Relaxed structures: Cd4HgS5

In Cd4HgS5, every Hg atom was replaced by Mg or Pb. Each began in the structure of Cd4HgS5, and the atoms and the lattice relaxed within its symmetry.

Cd4HgS5 (R3m), relaxed in r2SCAN (our DFT code):
{"group": "R3m", "cell": {"a": 4.165, "c": 50.948}, "sites": [["Cd", "3a", 0, 0, 0.1996], ["Cd", "3a", 0, 0, 0.3999], ["Cd", "3a", 0, 0, 0.5994], ["Cd", "3a", 0, 0, 0.7998], ["Hg", "3a", 0, 0, 0], ["S", "3a", 0, 0, 0.0503], ["S", "3a", 0, 0, 0.2496], ["S", "3a", 0, 0, 0.45], ["S", "3a", 0, 0, 0.6493], ["S", "3a", 0, 0, 0.8498]]}

Cd4HgS5 (R3m), relaxed in optB88-vdW (VASP):
{"group": "R3m", "cell": {"a": 4.193, "c": 51.304}, "sites": [["Cd", "3a", 0, 0, 0.2001], ["Cd", "3a", 0, 0, 0.4008], ["Cd", "3a", 0, 0, 0.5999], ["Cd", "3a", 0, 0, 0.8004], ["Hg", "3a", 0, 0, 0.9999], ["S", "3a", 0, 0, 0.1502], ["S", "3a", 0, 0, 0.3509], ["S", "3a", 0, 0, 0.5499], ["S", "3a", 0, 0, 0.7505], ["S", "3a", 0, 0, 0.9495]]}

Cd4MgS5 (R3m), relaxed in r2SCAN (our DFT code):
{"group": "R3m", "cell": {"a": 4.126, "c": 50.532}, "sites": [["Cd", "3a", 0, 0, 0.2003], ["Cd", "3a", 0, 0, 0.3985], ["Cd", "3a", 0, 0, 0.6014], ["Cd", "3a", 0, 0, 0.7994], ["Mg", "3a", 0, 0, 0.9994], ["S", "3a", 0, 0, 0.0478], ["S", "3a", 0, 0, 0.2506], ["S", "3a", 0, 0, 0.4488], ["S", "3a", 0, 0, 0.6518], ["S", "3a", 0, 0, 0.8497]]}

Cd4MgS5 (R3m), relaxed in PBEsol (our DFT code):
{"group": "R3m", "cell": {"a": 4.097, "c": 50.077}, "sites": [["Cd", "3a", 0, 0, 0.2002], ["Cd", "3a", 0, 0, 0.3987], ["Cd", "3a", 0, 0, 0.6011], ["Cd", "3a", 0, 0, 0.7994], ["Mg", "3a", 0, 0, 0.9993], ["S", "3a", 0, 0, 0.0482], ["S", "3a", 0, 0, 0.2505], ["S", "3a", 0, 0, 0.449], ["S", "3a", 0, 0, 0.6516], ["S", "3a", 0, 0, 0.8497]]}

Cd4MgS5 (R3m), relaxed in optB88-vdW (VASP):
{"group": "R3m", "cell": {"a": 4.146, "c": 50.789}, "sites": [["Cd", "3a", 0, 0, 0.2004], ["Cd", "3a", 0, 0, 0.3983], ["Cd", "3a", 0, 0, 0.6017], ["Cd", "3a", 0, 0, 0.7993], ["Mg", "3a", 0, 0, 0.9993], ["S", "3a", 0, 0, 0.0475], ["S", "3a", 0, 0, 0.2508], ["S", "3a", 0, 0, 0.4486], ["S", "3a", 0, 0, 0.6522], ["S", "3a", 0, 0, 0.8497]]}

Cd4PbS5 (R3m), held on the lattice of Cd4HgS5, relaxed in r2SCAN (our DFT code):
{"group": "R3m", "cell": {"a": 4.165, "c": 50.949}, "sites": [["Cd", "3a", 0, 0, 0.199], ["Cd", "3a", 0, 0, 0.4073], ["Cd", "3a", 0, 0, 0.5948], ["Cd", "3a", 0, 0, 0.8031], ["Pb", "3a", 0, 0, 0.9991], ["S", "3a", 0, 0, 0.1497], ["S", "3a", 0, 0, 0.358], ["S", "3a", 0, 0, 0.5455], ["S", "3a", 0, 0, 0.7537], ["S", "3a", 0, 0, 0.9422]]}

Cd4PbS5 (R3m), held on the lattice of Cd4HgS5, relaxed in PBEsol (our DFT code):
{"group": "R3m", "cell": {"a": 4.128, "c": 50.482}, "sites": [["Cd", "3a", 0, 0, 0.1991], ["Cd", "3a", 0, 0, 0.4072], ["Cd", "3a", 0, 0, 0.5948], ["Cd", "3a", 0, 0, 0.803], ["Pb", "3a", 0, 0, 0.9989], ["S", "3a", 0, 0, 0.1497], ["S", "3a", 0, 0, 0.358], ["S", "3a", 0, 0, 0.5456], ["S", "3a", 0, 0, 0.7537], ["S", "3a", 0, 0, 0.9422]]}
